Relaxed structures: Ba3Mg2

Films of Ba3Mg2 with (110) faces were cut to different thicknesses. Each has the bulk's composition, and bare surfaces. The in-plane lattice was held at the bulk's, and all atoms relaxed.

Ba3Mg2 (P4/mmm), relaxed in r2SCAN:
{"group": "P4/mmm", "cell": {"a": 4.368, "c": 24.644}, "sites": [["Ba", "1a", 0, 0, 0], ["Ba", "1d", 0.5, 0.5, 0.5], ["Ba", "2g", 0, 0, 0.1797], ["Ba", "2g", 0, 0, 0.3567], ["Mg", "2h", 0.5, 0.5, 0.0887], ["Mg", "2h", 0.5, 0.5, 0.2698]]}

Ba3Mg2 (P4/mmm), relaxed in PBEsol:
{"group": "P4/mmm", "cell": {"a": 4.277, "c": 23.666}, "sites": [["Ba", "1a", 0, 0, 0], ["Ba", "1d", 0.5, 0.5, 0.5], ["Ba", "2g", 0, 0, 0.1822], ["Ba", "2g", 0, 0, 0.3623], ["Mg", "2h", 0.5, 0.5, 0.0902], ["Mg", "2h", 0.5, 0.5, 0.2734]]}

The (110) surface of Ba3Mg2 (P4/mmm), 6.0 Å film, relaxed in r2SCAN:
20
Lattice="24.6456 0 0 0 6.1775 0 0 0 16.0241" pbc="T T F"
Ba 4.473 3.089 5.822
Ba 20.173 3.089 5.822
Ba 12.323 0 6.456
Ba 0 3.089 6.473
Ba 8.819 3.089 6.454
Ba 15.827 3.089 6.454
Mg 6.215 0 7.034
Mg 18.431 0 7.034
Mg 2.712 0 7.078
Mg 21.934 0 7.078
Mg 2.712 3.089 8.946
Mg 21.934 3.089 8.946
Mg 6.215 3.089 8.991
Mg 18.431 3.089 8.991
Ba 0 0 9.551
Ba 8.819 0 9.571
Ba 15.827 0 9.571
Ba 12.323 3.089 9.569
Ba 4.473 0 10.202
Ba 20.173 0 10.202

The (110) surface of Ba3Mg2 (P4/mmm), 6.0 Å film, relaxed in PBEsol:
20
Lattice="23.6681 0 0 0 6.0482 0 0 0 16.0241" pbc="T T F"
Ba 4.337 3.024 5.825
Ba 19.331 3.024 5.825
Ba 11.834 0 6.508
Ba 0 3.024 6.482
Ba 8.567 3.024 6.474
Ba 15.101 3.024 6.474
Mg 2.615 0 7.09
Mg 6.048 0 7.054
Mg 17.62 0 7.054
Mg 21.053 0 7.09
Mg 2.615 3.024 8.934
Mg 21.053 3.024 8.934
Mg 6.048 3.024 8.97
Mg 17.62 3.024 8.97
Ba 0 0 9.542
Ba 11.834 3.024 9.516
Ba 8.567 0 9.55
Ba 15.101 0 9.55
Ba 4.337 0 10.199
Ba 19.331 0 10.199

The (110) surface of Ba3Mg2 (P4/mmm), 9.1 Å film, relaxed in r2SCAN:
30
Lattice="24.6456 0 0 0 6.1775 0 0 0 19.0483" pbc="T T F"
Ba 12.323 0 6.346
Ba 4.516 3.089 6.431
Ba 8.858 3.089 6.445
Ba 15.788 3.089 6.445
Ba 20.129 3.089 6.431
Ba 0 3.089 6.476
Mg 6.721 0 6.629
Mg 17.925 0 6.629
Mg 2.255 0 6.7
Mg 22.391 0 6.7
Ba 0 0 9.524
Ba 4.537 0 9.524
Ba 8.901 0 9.524
Ba 15.745 0 9.524
Ba 20.108 0 9.524
Mg 2.245 3.089 9.524
Mg 6.734 3.089 9.524
Ba 12.323 3.089 9.524
Mg 17.912 3.089 9.524
Mg 22.4 3.089 9.524
Mg 2.255 0 12.349
Mg 22.391 0 12.349
Mg 6.721 0 12.419
Mg 17.925 0 12.419
Ba 0 3.089 12.573
Ba 4.516 3.089 12.617
Ba 8.858 3.089 12.604
Ba 15.788 3.089 12.604
Ba 20.129 3.089 12.617
Ba 12.323 0 12.702

The (110) surface of Ba3Mg2 (P4/mmm), 9.1 Å film, relaxed in PBEsol:
30
Lattice="23.6681 0 0 0 6.0482 0 0 0 19.0483" pbc="T T F"
Ba 11.834 0 6.456
Ba 0 3.024 6.518
Ba 4.388 3.024 6.466
Ba 8.63 3.024 6.505
Ba 15.038 3.024 6.505
Ba 19.28 3.024 6.466
Mg 2.187 0 6.74
Mg 6.54 0 6.699
Mg 17.128 0 6.699
Mg 21.481 0 6.74
Ba 0 0 9.524
Ba 4.396 0 9.524
Ba 8.675 0 9.524
Ba 14.993 0 9.524
Ba 19.272 0 9.524
Mg 2.193 3.024 9.524
Mg 6.526 3.024 9.524
Ba 11.834 3.024 9.524
Mg 17.142 3.024 9.524
Mg 21.475 3.024 9.524
Mg 2.187 0 12.308
Mg 6.54 0 12.349
Mg 17.128 0 12.349
Mg 21.481 0 12.308
Ba 0 3.024 12.531
Ba 8.63 3.024 12.543
Ba 15.038 3.024 12.543
Ba 11.834 0 12.593
Ba 4.388 3.024 12.583
Ba 19.28 3.024 12.583

The (110) surface of Ba3Mg2 (P4/mmm), 12.1 Å film, relaxed in r2SCAN:
40
Lattice="24.6456 0 0 0 6.1775 0 0 0 22.0724" pbc="T T F"
Ba 12.323 0 6.315
Ba 0 3.089 6.299
Ba 4.504 3.089 6.287
Ba 8.892 3.089 6.336
Ba 15.754 3.089 6.336
Ba 20.142 3.089 6.287
Mg 6.697 0 6.718
Mg 17.948 0 6.718
Mg 2.235 0 6.826
Mg 22.411 0 6.826
Mg 2.226 3.089 9.179
Mg 6.7 3.089 9.227
Mg 17.946 3.089 9.227
Mg 22.42 3.089 9.179
Ba 12.323 3.089 9.462
Ba 4.488 0 9.626
Ba 8.859 0 9.559
Ba 15.786 0 9.559
Ba 20.158 0 9.626
Ba 0 0 9.66
Ba 0 3.089 12.412
Ba 4.488 3.089 12.446
Ba 20.158 3.089 12.446
Ba 8.859 3.089 12.514
Ba 15.786 3.089 12.514
Ba 12.323 0 12.61
Mg 6.7 0 12.846
Mg 17.946 0 12.846
Mg 2.226 0 12.894
Mg 22.42 0 12.894
Mg 2.235 3.089 15.246
Mg 22.411 3.089 15.246
Mg 6.697 3.089 15.354
Mg 17.948 3.089 15.354
Ba 8.892 0 15.736
Ba 15.754 0 15.736
Ba 0 0 15.773
Ba 4.504 0 15.785
Ba 20.142 0 15.785
Ba 12.323 3.089 15.758

The (110) surface of Ba3Mg2 (P4/mmm), 12.1 Å film, relaxed in PBEsol:
40
Lattice="23.6681 0 0 0 6.0482 0 0 0 22.0724" pbc="T T F"
Ba 0 3.024 6.377
Ba 4.372 3.024 6.368
Ba 8.653 3.024 6.442
Ba 15.016 3.024 6.442
Ba 19.296 3.024 6.368
Ba 11.834 0 6.473
Mg 6.511 0 6.821
Mg 17.157 0 6.821
Mg 2.171 0 6.886
Mg 21.497 0 6.886
Mg 2.161 3.024 9.244
Mg 21.507 3.024 9.244
Mg 6.5 3.024 9.289
Mg 17.168 3.024 9.289
Ba 11.834 3.024 9.507
Ba 8.626 0 9.605
Ba 15.042 0 9.605
Ba 0 0 9.686
Ba 4.348 0 9.658
Ba 19.32 0 9.658
Ba 0 3.024 12.386
Ba 4.348 3.024 12.414
Ba 19.32 3.024 12.414
Ba 8.626 3.024 12.468
Ba 15.042 3.024 12.468
Ba 11.834 0 12.566
Mg 2.161 0 12.829
Mg 6.5 0 12.783
Mg 17.168 0 12.783
Mg 21.507 0 12.829
Mg 2.171 3.024 15.187
Mg 21.497 3.024 15.187
Mg 6.511 3.024 15.252
Mg 17.157 3.024 15.252
Ba 8.653 0 15.631
Ba 15.016 0 15.631
Ba 11.834 3.024 15.6
Ba 0 0 15.695
Ba 4.372 0 15.704
Ba 19.296 0 15.704
